Relaxed structures: GeSiCSn

One point defect at a time was put into GeSiCSn: C vacancy (next to 1 Si); Ge vacancy (next to 1 Si and 3 Sn). The perfect cell has 32 atoms. Its lattice was held, and the atoms relaxed.

GeSiCSn (Pm), relaxed in r2SCAN:
{"group": "Pm", "cell": {"a": 6.065, "b": 3.654, "c": 6.536, "beta": 91.7}, "sites": [["C", "1a", 0.1476, 0, 0.33], ["C", "1a", 0.6036, 0, 0.6194], ["Ge", "1b", 0.1116, 0.5, 0.8646], ["Ge", "1b", 0.6377, 0.5, 0.1898], ["Si", "1a", 0.4682, 0, 0.3566], ["Si", "1b", 0.0391, 0.5, 0.2183], ["Sn", "1a", 0.9675, 0, 0.6249], ["Sn", "1b", 0.5247, 0.5, 0.7964]]}

GeSiCSn (Pm), relaxed in PBEsol:
{"group": "Pm", "cell": {"a": 6.044, "b": 3.617, "c": 6.559, "beta": 91.9}, "sites": [["C", "1a", 0.1475, 0, 0.3288], ["C", "1a", 0.6028, 0, 0.6181], ["Ge", "1b", 0.1109, 0.5, 0.8684], ["Ge", "1b", 0.6388, 0.5, 0.1896], ["Si", "1a", 0.4668, 0, 0.3566], ["Si", "1b", 0.0408, 0.5, 0.2233], ["Sn", "1a", 0.9657, 0, 0.6189], ["Sn", "1b", 0.5267, 0.5, 0.7964]]}

A neutral C vacancy (next to 1 Si) in GeSiCSn (Pm), 32-atom cell, relaxed in r2SCAN:
31
Lattice="-5.9682 0 -6.4446 6.1613 0 -6.6259 6.0647 -7.3085 -0.0906" pbc="T T T"
Ge 4.035 -5.473 -11.993
C 0.964 0 -10.903
Si 3.012 -3.671 -10.797
C 3.822 -3.704 -9.103
Sn 6.022 -3.6 -9.053
Sn -0.043 -3.708 -8.962
C -2.267 0 -8.994
Sn -0.097 0 -8.946
Sn 3.31 -1.757 -8.116
Sn 3.347 -5.499 -7.872
Sn -2.718 -1.809 -7.781
Ge 6.888 -5.443 -7.501
Ge 0.837 -5.607 -7.413
Ge 0.823 -1.866 -7.411
Ge 3.939 -1.835 -5.458
Ge 3.95 -5.579 -5.231
Si 6.402 -5.525 -5.185
Si 6.347 -1.849 -5.21
Si 0.283 -5.459 -5.119
Si 0.337 -1.783 -5.094
Ge -2.115 -1.73 -5.14
C 7.038 -3.683 -4.466
C 0.974 -3.626 -4.375
C 1.032 0 -4.42
Si 2.915 -3.637 -4.262
Si 2.938 0 -4.27
Si -3.337 0 -3.842
C 3.726 -3.604 -2.568
Sn -0.404 0 -2.562
Sn 3.213 -5.552 -1.581
Ge 0.74 -1.701 -0.877

A neutral C vacancy (next to 1 Si) in GeSiCSn (Pm), 32-atom cell, relaxed in PBEsol:
31
Lattice="-5.9353 0 -6.4568 6.1505 0 -6.6598 6.0429 -7.235 -0.1015" pbc="T T T"
Ge 4.062 -5.393 -12.026
Si 0.415 -1.819 -11.628
C 0.964 0 -10.883
Si 3.015 -3.61 -10.821
C 3.82 -3.605 -9.138
Sn 6.016 -3.376 -9.093
Sn -0.027 -3.859 -8.991
C -2.227 0 -9.045
Sn -0.066 0 -8.932
Sn 9.318 -5.53 -8.192
Sn 3.275 -1.705 -8.09
Sn 3.392 -5.425 -7.947
Sn -2.651 -1.81 -7.845
Ge 6.82 -5.275 -7.549
Ge 0.895 -5.854 -7.363
Ge 0.777 -1.96 -7.447
Ge 3.955 -1.842 -5.468
Ge 3.944 -5.546 -5.297
Si 6.429 -5.456 -5.23
Ge -2.099 -1.689 -5.196
Si 0.308 -5.416 -5.07
Si 0.386 -1.779 -5.128
C 7.026 -3.649 -4.487
C 1.072 0 -4.529
C 0.983 -3.586 -4.385
Si 2.907 -3.625 -4.263
Si 2.95 0 -4.301
Si -3.326 0 -3.844
Sn -0.6 0 -2.845
C 3.712 -3.63 -2.579
Ge 0.788 -1.38 -0.805

A neutral Ge vacancy (next to 1 Si and 3 Sn) in GeSiCSn (Pm), 32-atom cell, relaxed in r2SCAN:
31
Lattice="-5.9682 0 -6.4446 6.1613 0 -6.6259 6.0647 -7.3085 -0.0906" pbc="T T T"
Ge 4.019 -5.481 -11.969
Si 0.416 -1.83 -11.66
C 1.092 -0.026 -10.971
Si 3.041 -3.687 -10.771
C 9.835 -7.298 -9.162
C 3.824 -7.298 -9.067
Sn 6.055 -6.931 -9.094
Sn 6.055 -4.031 -9.094
C 3.824 -3.665 -9.067
Sn -0.107 -3.564 -8.919
Sn 9.013 -5.481 -8.041
Sn 3.275 -5.481 -7.918
Sn 3.319 -1.836 -7.93
Sn -2.746 -1.819 -7.839
Ge 6.856 -2.086 -7.554
Ge 0.763 -5.481 -7.456
Ge 0.791 -1.568 -7.463
Ge 3.991 -5.481 -5.362
Ge 3.957 -1.811 -5.359
Ge -2.107 -1.843 -5.269
Si 0.289 -5.481 -5.162
Si 0.319 -1.824 -5.125
Si 6.364 -5.481 -4.92
C 7.063 -7.254 -4.481
C 7.063 -3.709 -4.481
C 0.995 -3.628 -4.436
Si 9.009 -7.276 -4.326
Si 2.931 -3.636 -4.259
Si -3.133 -0.018 -4.169
C 3.674 -3.665 -2.536
Sn -0.203 -0.09 -2.383

A neutral Ge vacancy (next to 1 Si and 3 Sn) in GeSiCSn (Pm), 32-atom cell, relaxed in PBEsol:
31
Lattice="-5.9353 0 -6.4568 6.1505 0 -6.6598 6.0429 -7.235 -0.1015" pbc="T T T"
Ge 4.035 -5.426 -11.993
Si 0.461 -1.817 -11.67
C 1.097 -0.003 -11.006
Si 3.014 -3.627 -10.781
C 9.787 -7.211 -9.208
C 3.826 -7.223 -9.1
Sn 6.05 -6.87 -9.119
Sn 6.05 -3.982 -9.119
C 3.826 -3.63 -9.1
Sn -0.097 -3.533 -8.998
Sn 9.003 -5.426 -8.026
Sn 3.31 -1.82 -7.957
Sn 3.256 -5.426 -7.934
Sn -2.733 -1.797 -7.856
Ge 6.817 -2.032 -7.567
Ge 0.742 -5.426 -7.482
Ge 0.774 -1.585 -7.466
Ge 4.054 -5.426 -5.416
Ge 3.975 -1.796 -5.388
Si 6.502 -5.426 -5.258
Ge -2.068 -1.821 -5.286
Si 0.322 -5.426 -5.165
Si 0.354 -1.8 -5.111
C 7.024 -3.614 -4.485
C 0.99 -3.614 -4.448
C 0.981 -0.003 -4.384
Si 2.907 -7.229 -4.269
Si 8.95 -7.225 -4.325
Si 2.907 -3.623 -4.269
C 3.636 -3.641 -2.548
Sn -0.205 -0.085 -2.44
